Relaxed structures: V2P

The amount of Nb in V2P was varied, by putting it in place of one V atom (13-fold site) in cells of 24 and 12 atoms. In each cell the atoms and the lattice relaxed.

V2P (Pnma), relaxed in r2SCAN:
{"group": "Pnma", "cell": {"a": 6.133, "b": 3.262, "c": 7.522}, "sites": [["P", "4c", 0.249, 0.75, 0.6421], ["V", "4c", 0.042, 0.25, 0.8329], ["V", "4c", 0.1389, 0.25, 0.4417]]}

V2P (Pnma), relaxed in PBEsol:
{"group": "Pnma", "cell": {"a": 6.119, "b": 3.227, "c": 7.485}, "sites": [["P", "4c", 0.2484, 0.75, 0.6422], ["V", "4c", 0.041, 0.25, 0.8333], ["V", "4c", 0.139, 0.25, 0.4412]]}

V2P (Pnma), relaxed in HSE06:
{"group": "Pnma", "cell": {"a": 6.072, "b": 3.244, "c": 7.484}, "sites": [["P", "4c", 0.2497, 0.75, 0.6422], ["V", "4c", 0.0441, 0.25, 0.8323], ["V", "4c", 0.1386, 0.25, 0.4419]]}

Nb substituting for V (13-fold site) in V2P (Pnma), 6.25% Nb, relaxed in r2SCAN:
24
Lattice="0 -6.5621 0 6.1741 -3.281 -0.0014 -0.0017 3.281 7.5424" pbc="T T T"
V 3.943 -2.461 0.432
V 3.937 -5.742 0.455
P 1.558 -2.461 1.049
P 1.552 -5.742 1.09
V 5.927 -7.384 1.263
V 5.927 -4.1 1.263
V 2.826 -4.089 2.501
V 2.826 -0.833 2.501
P 4.664 -5.742 2.693
P 4.635 -2.461 2.669
V 0.857 -2.461 3.307
V 0.851 0.82 3.335
V 5.32 -7.428 4.201
V 5.32 -4.056 4.201
P 1.488 -4.065 4.849
P 1.488 -0.856 4.849
Nb 3.343 -5.742 5.027
V 3.341 -2.461 5.034
V 0.243 -2.461 6.282
V 0.27 0.82 6.278
P 4.647 -4.073 6.499
P 4.647 -0.849 6.499
V 2.228 -4.068 7.108
V 2.228 -0.853 7.108

Nb substituting for V (13-fold site) in V2P (Pnma), 6.25% Nb, relaxed in PBEsol:
24
Lattice="0 -6.4954 0 6.1564 -3.2477 -0.0003 -0.0004 3.2477 7.5044" pbc="T T T"
V 3.934 -2.436 0.432
V 3.927 -5.684 0.458
P 1.56 -2.436 1.043
P 1.55 -5.684 1.087
V 5.919 -7.307 1.253
V 5.919 -4.06 1.253
V 2.821 -4.047 2.491
V 2.821 -0.825 2.491
P 4.652 -5.684 2.681
P 4.627 -2.436 2.654
V 0.854 -2.436 3.286
V 0.851 0.812 3.318
V 5.303 -7.352 4.184
V 5.303 -4.015 4.184
P 1.48 -4.022 4.826
P 1.48 -0.85 4.826
Nb 3.328 -5.684 5.003
V 3.321 -2.436 5.005
V 0.235 -2.436 6.254
V 0.272 0.812 6.253
P 4.633 -4.029 6.465
P 4.633 -0.842 6.465
V 2.224 -4.025 7.069
V 2.224 -0.847 7.069

Nb substituting for V (13-fold site) in V2P (Pnma), 6.25% Nb, relaxed in HSE06:
24
Lattice="0 -6.5263 0 6.1167 -3.2632 -0.0038 -0.0046 3.2632 7.506" pbc="T T T"
V 3.897 -5.711 0.449
V 3.904 -2.447 0.422
P 1.538 -2.447 1.045
P 1.531 -5.711 1.086
V 5.856 -7.342 1.263
V 5.856 -4.079 1.263
V 2.787 -4.066 2.485
V 2.787 -0.829 2.485
P 4.585 -2.447 2.647
P 4.615 -5.711 2.68
V 0.849 -2.447 3.294
V 0.838 0.816 3.319
V 5.273 -7.395 4.176
V 5.273 -4.026 4.176
P 1.476 -4.042 4.829
P 1.476 -0.853 4.829
Nb 3.319 -5.711 4.996
V 3.332 -2.447 5.012
V 0.251 -2.447 6.247
V 0.275 0.816 6.244
P 4.607 -4.05 6.463
P 4.607 -0.845 6.463
V 2.206 -4.046 7.077
V 2.206 -0.849 7.077

Nb substituting for V (13-fold site) in V2P (Pnma), 12.5% Nb, relaxed in r2SCAN:
12
Lattice="0 -3.3008 0 -6.2103 0 0.0041 0.0049 0 -7.561" pbc="T T T"
V -2.246 -2.476 -7.115
P -4.639 -2.476 -6.482
V -0.232 -0.825 -6.298
V -3.367 -0.825 -5.056
P -1.519 -2.476 -4.89
V -5.348 -2.476 -4.232
V -0.848 -0.825 -3.362
P -4.753 -0.825 -2.686
Nb -2.851 -2.476 -2.523
V -5.951 -2.476 -1.255
P -1.511 -0.825 -1.022
V -3.969 -0.825 -0.421

Nb substituting for V (13-fold site) in V2P (Pnma), 12.5% Nb, relaxed in PBEsol:
12
Lattice="0 -3.2683 0 -6.1917 0 0.0026 0.0031 0 -7.5195" pbc="T T T"
V -2.239 -2.451 -7.073
P -4.622 -2.451 -6.447
V -0.224 -0.817 -6.269
V -3.355 -0.817 -5.03
P -1.513 -2.451 -4.863
V -5.333 -2.451 -4.212
V -0.85 -0.817 -3.341
P -4.745 -0.817 -2.671
Nb -2.85 -2.451 -2.508
V -5.937 -2.451 -1.245
P -1.508 -0.817 -1.018
V -3.956 -0.817 -0.423

Nb substituting for V (13-fold site) in V2P (Pnma), 12.5% Nb, relaxed in HSE06:
12
Lattice="0 -3.2821 0 -6.1561 0 0.0055 0.0066 0 -7.5224" pbc="T T T"
V -2.228 -2.462 -7.083
P -4.603 -2.462 -6.446
V -0.247 -0.821 -6.258
V -3.346 -0.821 -5.027
P -1.512 -2.462 -4.866
V -5.303 -2.462 -4.208
V -0.83 -0.821 -3.348
P -4.706 -0.821 -2.666
Nb -2.813 -2.462 -2.518
V -5.885 -2.462 -1.249
P -1.492 -0.821 -1.021
V -3.931 -0.821 -0.413
